Relaxed structures: MgO

The amount of Nb in MgO was varied, by putting it in place of one Mg atom in cells of 54, 32 and 16 atoms. In each cell the atoms and the lattice relaxed.

Nb substituting for Mg in MgO (Fm-3m), 3.7% Nb, spin-polarized, relaxed in HSE06:
{"group": "Fm-3m", "cell": {"a": 12.667}, "sites": [["Mg", "24e", 0, 0, 0.3344], ["Mg", "32f", 0.1665, 0.1665, 0.3335], ["Mg", "48h", 0, 0.1676, 0.1676], ["Nb", "4a", 0, 0, 0], ["O", "4b", 0, 0, 0.5], ["O", "24e", 0, 0, 0.1746], ["O", "32f", 0.1666, 0.1666, 0.1666], ["O", "48i", 0, 0.1667, 0.3333]]}

Nb substituting for Mg in MgO (Fm-3m), 3.7% Nb, spin-polarized, relaxed in PBEsol:
{"group": "Fm-3m", "cell": {"a": 12.698}, "sites": [["Mg", "24e", 0, 0, 0.3344], ["Mg", "32f", 0.1665, 0.1665, 0.3335], ["Mg", "48h", 0, 0.1675, 0.1675], ["Nb", "4a", 0, 0, 0], ["O", "4b", 0, 0, 0.5], ["O", "24e", 0, 0, 0.1741], ["O", "32f", 0.1666, 0.1666, 0.1666], ["O", "48i", 0, 0.1666, 0.3334]]}

Nb substituting for Mg in MgO (Fm-3m), 3.7% Nb, spin-polarized, relaxed in r2SCAN:
{"group": "Fm-3m", "cell": {"a": 12.678}, "sites": [["Mg", "24e", 0, 0, 0.3345], ["Mg", "32f", 0.1665, 0.1665, 0.3335], ["Mg", "48h", 0, 0.1676, 0.1676], ["Nb", "4a", 0, 0, 0], ["O", "4b", 0, 0, 0.5], ["O", "24e", 0, 0, 0.175], ["O", "32f", 0.1666, 0.1666, 0.1666], ["O", "48i", 0, 0.1666, 0.3334]]}

Nb substituting for Mg in MgO (Fm-3m), 6.25% Nb, spin-polarized, relaxed in HSE06:
{"group": "Im-3m", "cell": {"a": 8.473}, "sites": [["Mg", "6b", 0, 0, 0.5], ["Mg", "24h", 0, 0.2518, 0.2518], ["Nb", "2a", 0, 0, 0], ["O", "8c", 0.25, 0.25, 0.25], ["O", "12d", 0, 0.25, 0.5], ["O", "12e", 0, 0, 0.2616]]}

Nb substituting for Mg in MgO (Fm-3m), 6.25% Nb, spin-polarized, relaxed in PBEsol:
{"group": "Im-3m", "cell": {"a": 8.491}, "sites": [["Mg", "6b", 0, 0, 0.5], ["Mg", "24h", 0, 0.2515, 0.2515], ["Nb", "2a", 0, 0, 0], ["O", "8c", 0.25, 0.25, 0.25], ["O", "12d", 0, 0.25, 0.5], ["O", "12e", 0, 0, 0.2609]]}

Nb substituting for Mg in MgO (Fm-3m), 6.25% Nb, spin-polarized, relaxed in r2SCAN:
{"group": "Im-3m", "cell": {"a": 8.482}, "sites": [["Mg", "6b", 0, 0, 0.5], ["Mg", "24h", 0, 0.2519, 0.2519], ["Nb", "2a", 0, 0, 0], ["O", "8c", 0.25, 0.25, 0.25], ["O", "12d", 0, 0.25, 0.5], ["O", "12e", 0, 0, 0.2621]]}

Nb substituting for Mg in MgO (Fm-3m), 12.5% Nb, spin-polarized, relaxed in HSE06:
{"group": "Fm-3m", "cell": {"a": 8.541}, "sites": [["Mg", "4b", 0, 0, 0.5], ["Mg", "24d", 0, 0.25, 0.25], ["Nb", "4a", 0, 0, 0], ["O", "8c", 0.25, 0.25, 0.25], ["O", "24e", 0, 0, 0.2596]]}

Nb substituting for Mg in MgO (Fm-3m), 12.5% Nb, spin-polarized, relaxed in PBEsol:
{"group": "Fm-3m", "cell": {"a": 8.553}, "sites": [["Mg", "4b", 0, 0, 0.5], ["Mg", "24d", 0, 0.25, 0.25], ["Nb", "4a", 0, 0, 0], ["O", "8c", 0.25, 0.25, 0.25], ["O", "24e", 0, 0, 0.2591]]}

Nb substituting for Mg in MgO (Fm-3m), 12.5% Nb, spin-polarized, relaxed in r2SCAN:
{"group": "Fm-3m", "cell": {"a": 8.554}, "sites": [["Mg", "4b", 0, 0, 0.5], ["Mg", "24d", 0, 0.25, 0.25], ["Nb", "4a", 0, 0, 0], ["O", "8c", 0.25, 0.25, 0.25], ["O", "24e", 0, 0, 0.2601]]}
